SnVH3 (Cmcm)

SnVH3 was built from ZrVH3 (Cmcm; itself made from ZrCoH3 by substitution) by replacing Zr by Sn.

The geometry is from PBE (GPAW, 550 eV cutoff) under symmetry constraints.

Computing times, on virtual CPUs of a shared server
Method | k-points | One run
PBE (GPAW) | 10×10×7 | 3.4 min on 8 CPUs
One run is the wall time to compute the 10-atom cell from scratch, at fixed geometry with those k-points, plus any analysis of its bands, orbitals and charges, which differs between methods.

The cell's proportions changed by 42% as it relaxed. A machine-learned potential finds that this structure, once disturbed, distorts and gains at least 82 meV per atom. The density of states is a broadened average over interpolated bands, and can be 20% or more from the value at the Fermi level itself. The spins were started parallel, and another order may lie lower.

The crystal is orthorhombic (Cmcm). Its primitive cell in POSCAR format:
SnVH3
1.0
1.6838 -5.0887 0
1.6838 5.0887 0
0 0 5.8715
H V Sn
6 2 2
Direct
0.6375 0.3625 0.75
0.2001 0.7999 0.5519
0.2001 0.7999 0.9481
0.7999 0.2001 0.0519
0.7999 0.2001 0.4481
0.3625 0.6375 0.25
0.0772 0.9228 0.75
0.9228 0.0772 0.25
0.6364 0.3636 0.25
0.3636 0.6364 0.75

In PBE it is unstable against its elements.

Property | PBE
Formation energy (eV/atom) | 0.256
Spin moment per atom (μB) | 0.31
Volume per atom (Å³) | 10.06
Density of states at E_F (states/eV per atom) | 0.36

It has no band gap in PBE, and the states at the Fermi level are mainly V d. The machine-learned potential MACE-MPA-0 has no result, as its cell changes shape by over a third as it relaxes.